Relaxed structures: Ti2N2ClBr

One point defect at a time was put into a sheet of Ti2N2ClBr: Ti vacancy (site 2 of 2); Cl-on-Br antisite; Br-on-Cl antisite. The perfect cell has 24 atoms. Its lattice was held, and the atoms relaxed.

A sheet of Ti2N2ClBr, relaxed in PBE (VASP):
24
Lattice="6.6517 3.9559 0 -6.6517 3.9559 0 0 0 18.3305" pbc="T T F"
Cl -1.663 1.978 6.485
Cl 1.663 1.978 6.485
Cl -1.663 5.934 6.485
Cl 1.663 5.934 6.485
Ti -3.326 1.978 8.322
Ti 0 1.978 8.322
Ti 3.326 1.978 8.322
Ti 0 5.934 8.322
N 0 0 8.727
N -3.326 3.956 8.727
N 0 3.956 8.727
N 3.326 3.956 8.727
N -1.663 1.978 9.451
N 1.663 1.978 9.451
N -1.663 5.934 9.451
N 1.663 5.934 9.451
Ti -4.989 3.956 9.844
Ti -1.663 3.956 9.844
Ti 1.663 3.956 9.844
Ti 4.989 3.956 9.844
Br 0 0 11.852
Br -3.326 3.956 11.852
Br 0 3.956 11.852
Br 3.326 3.956 11.852

A sheet of Ti2N2ClBr, relaxed in PBEsol (SIESTA):
24
Lattice="6.5914 3.9247 0 -6.5914 3.9247 0 0 0 18.3305" pbc="T T F"
Cl -1.648 1.962 6.508
Cl 1.648 1.962 6.508
Cl -1.648 5.887 6.508
Cl 1.648 5.887 6.508
Ti -3.296 1.962 8.328
Ti 0 1.962 8.328
Ti 3.296 1.962 8.328
Ti 0 5.887 8.328
N 0 0 8.718
N -3.296 3.925 8.718
N 0 3.925 8.718
N 3.296 3.925 8.718
N -1.648 1.962 9.46
N 1.648 1.962 9.46
N -1.648 5.887 9.46
N 1.648 5.887 9.46
Ti -4.944 3.925 9.839
Ti -1.648 3.925 9.839
Ti 1.648 3.925 9.839
Ti 4.944 3.925 9.839
Br 0 0 11.828
Br -3.296 3.925 11.828
Br 0 3.925 11.828
Br 3.296 3.925 11.828

A neutral Ti vacancy (site 2 of 2) in a sheet of Ti2N2ClBr, 24-atom cell, spin-polarized, relaxed in PBE (VASP):
23
Lattice="6.6517 3.9559 0 -6.6517 3.9559 0 0 0 18.3305" pbc="T T F"
Cl -1.871 1.978 6.44
Cl 1.871 1.978 6.44
Cl -1.591 5.934 6.442
Cl 1.591 5.934 6.442
Ti -3.265 1.978 8.237
Ti 3.265 1.978 8.237
Ti 0 5.934 8.272
N -3.326 3.956 8.72
N 3.326 3.956 8.72
N 0 4.004 8.83
N 0 7.864 8.83
N -1.668 5.934 9.431
N 1.668 5.934 9.431
N -1.747 1.978 9.51
N 1.747 1.978 9.51
Ti -5.004 3.952 9.833
Ti -1.648 3.959 9.833
Ti 1.648 3.959 9.833
Ti 5.004 3.952 9.833
Br -3.326 3.956 11.886
Br 0 3.963 11.903
Br 3.326 3.956 11.886
Br 0 7.905 11.903

A neutral Ti vacancy (site 2 of 2) in a sheet of Ti2N2ClBr, 24-atom cell, spin-polarized, relaxed in PBEsol (SIESTA):
23
Lattice="6.5914 3.9247 0 -6.5914 3.9247 0 0 0 18.3305" pbc="T T F"
Cl -1.806 1.962 6.494
Cl 1.806 1.962 6.494
Cl -1.593 5.887 6.464
Cl 1.593 5.887 6.464
Ti -3.236 1.962 8.248
Ti 3.236 1.962 8.248
Ti 0 5.887 8.281
N -3.296 3.925 8.715
N 3.296 3.925 8.715
N 0 3.96 8.809
N 0 7.814 8.809
N -1.65 5.887 9.438
N 1.65 5.887 9.438
N -1.718 1.962 9.511
N 1.718 1.962 9.511
Ti -4.962 3.924 9.824
Ti -1.63 3.926 9.824
Ti 1.63 3.926 9.824
Ti 4.962 3.924 9.824
Br -3.296 3.925 11.858
Br 0 3.939 11.875
Br 3.296 3.925 11.858
Br 0 7.835 11.875

A neutral Cl-on-Br antisite in a sheet of Ti2N2ClBr, 24-atom cell, relaxed in PBE (VASP):
24
Lattice="6.6517 3.9559 0 -6.6517 3.9559 0 0 0 18.3305" pbc="T T F"
Cl -1.667 1.987 6.491
Cl 1.667 1.987 6.491
Cl -1.667 5.925 6.491
Cl 1.667 5.925 6.491
Ti -3.326 1.978 8.333
Ti 0 1.984 8.323
Ti 3.326 1.978 8.333
Ti 0 5.928 8.323
N 0 0 8.706
N -3.329 3.956 8.743
N 0 3.956 8.741
N 3.329 3.956 8.743
N -1.66 1.979 9.457
N 1.66 1.979 9.457
N -1.66 5.933 9.457
N 1.66 5.933 9.457
Ti -5.005 3.956 9.847
Ti 5.005 3.956 9.847
Ti -1.666 3.956 9.858
Ti 1.666 3.956 9.858
Cl 0 0 11.68
Br -3.362 3.956 11.864
Br 0 3.956 11.866
Br 3.362 3.956 11.864

A neutral Cl-on-Br antisite in a sheet of Ti2N2ClBr, 24-atom cell, relaxed in PBEsol (SIESTA):
24
Lattice="6.5914 3.9247 0 -6.5914 3.9247 0 0 0 18.3305" pbc="T T F"
Cl -1.652 1.972 6.514
Cl 1.652 1.972 6.514
Cl -1.652 5.877 6.514
Cl 1.652 5.877 6.514
Ti -3.296 1.962 8.339
Ti 0 1.968 8.328
Ti 3.296 1.962 8.339
Ti 0 5.881 8.328
N 0 0 8.697
N -3.299 3.925 8.734
N 0 3.925 8.733
N 3.299 3.925 8.734
N -1.645 1.963 9.466
N 1.645 1.963 9.466
N -1.645 5.886 9.466
N 1.645 5.886 9.466
Ti -4.96 3.925 9.842
Ti 4.96 3.925 9.842
Ti -1.651 3.925 9.853
Ti 1.651 3.925 9.853
Cl 0 0 11.659
Br -3.332 3.925 11.839
Br 0 3.925 11.842
Br 3.332 3.925 11.839

A neutral Br-on-Cl antisite in a sheet of Ti2N2ClBr, 24-atom cell, relaxed in PBE (VASP):
24
Lattice="6.6517 3.9559 0 -6.6517 3.9559 0 0 0 18.3305" pbc="T T F"
Br 1.663 1.978 6.315
Cl -1.693 1.978 6.495
Cl -1.633 5.934 6.495
Cl 1.663 5.934 6.498
Ti -0.016 1.978 8.327
Ti -3.31 5.934 8.327
Ti 0.003 5.934 8.336
Ti 3.323 5.934 8.336
N -3.323 3.957 8.734
N -0.003 3.955 8.734
N 3.329 3.955 8.734
N 6.649 3.957 8.734
N 1.663 1.978 9.43
N -1.666 1.978 9.465
N -1.66 5.934 9.465
N 1.663 5.934 9.464
Ti -4.989 3.961 9.845
Ti 1.663 3.951 9.845
Ti -1.663 3.956 9.855
Ti 4.989 3.956 9.855
Br 0.003 0.007 11.858
Br 0.003 3.949 11.858
Br 3.323 3.949 11.858
Br -3.328 3.963 11.858

A neutral Br-on-Cl antisite in a sheet of Ti2N2ClBr, 24-atom cell, relaxed in PBEsol (SIESTA):
24
Lattice="6.5914 3.9247 0 -6.5914 3.9247 0 0 0 18.3305" pbc="T T F"
Br 1.648 1.962 6.34
Cl -1.678 1.962 6.518
Cl -1.617 5.887 6.518
Cl 1.648 5.887 6.521
Ti -0.017 1.962 8.332
Ti -3.279 5.887 8.332
Ti 0.003 5.887 8.342
Ti 3.293 5.887 8.342
N -3.293 3.926 8.725
N -0.003 3.924 8.725
N 3.299 3.924 8.725
N 6.588 3.926 8.725
N 1.648 1.962 9.439
N -1.651 1.962 9.475
N -1.644 5.887 9.475
N 1.648 5.887 9.474
Ti -4.944 3.931 9.84
Ti -1.648 3.925 9.85
Ti 1.648 3.919 9.84
Ti 4.944 3.925 9.85
Br 0.003 0.008 11.834
Br -3.298 3.932 11.834
Br 0.003 3.917 11.834
Br 3.293 3.917 11.834
